Crystal record: ReMo3S5Se3 (Pm)

ReMo3S5Se3 was built from Mo4S5Se3 (Pm; itself made from MoS2 by substitution) by replacing 25% of the Mo by Re in an ordered pattern.

Structure relaxed by PBE+D3(BJ) in the program VASP.

Computing times, on virtual CPUs of a shared server
Method | k-points | One run
PBE+D3(BJ) (VASP) | 6×9×3 | 4.8 min on 2 CPUs
r2SCAN+rVV10 (VASP) | 6×9×3 | 7.3 min on 4 CPUs
One run is the wall time to compute the 12-atom cell from scratch, at fixed geometry with those k-points, plus any analysis of its bands, orbitals and charges, which differs between methods.

The density of states is a broadened average over interpolated bands, and can be 20% or more from the value at the Fermi level itself. The formation energy's elemental references include the S8 molecule.

Monoclinic, Pm (No. 6), with a = 5.519 Å, b = 3.188 Å, c = 12.334 Å, β = 90.1°
S 1b (0.667, 1/2, 0.6155), 1a (0.832, 0, 0.3788), 1a (0.831, 0, 0.1355), 1a (0.168, 0, 0.6159), 1b (0.332, 1/2, 0.3856)
Se 1b (0.670, 1/2, 0.8807), 1a (0.168, 0, 0.8800), 1b (0.330, 1/2, 0.1124)
Re 1b (0.650, 1/2, 0.2572)
Mo 1a (0.834, 0, 0.7403), 1a (0.180, 0, 0.2573), 1b (0.336, 1/2, 0.7407)

Its PBE+D3(BJ) energy of mixing from Mo4S5Se3 and Re4S5Se3 in the Pm structure is +23 meV/atom.

Property | PBE+D3(BJ)
Formation energy (eV/atom) | −0.725
Volume per atom (Å³) | 18.08
Density of states within 0.4 eV of E_F (states/eV per atom) | 0.26

It has no band gap in PBE+D3(BJ), and the states at the Fermi level are mainly Re d and Mo d.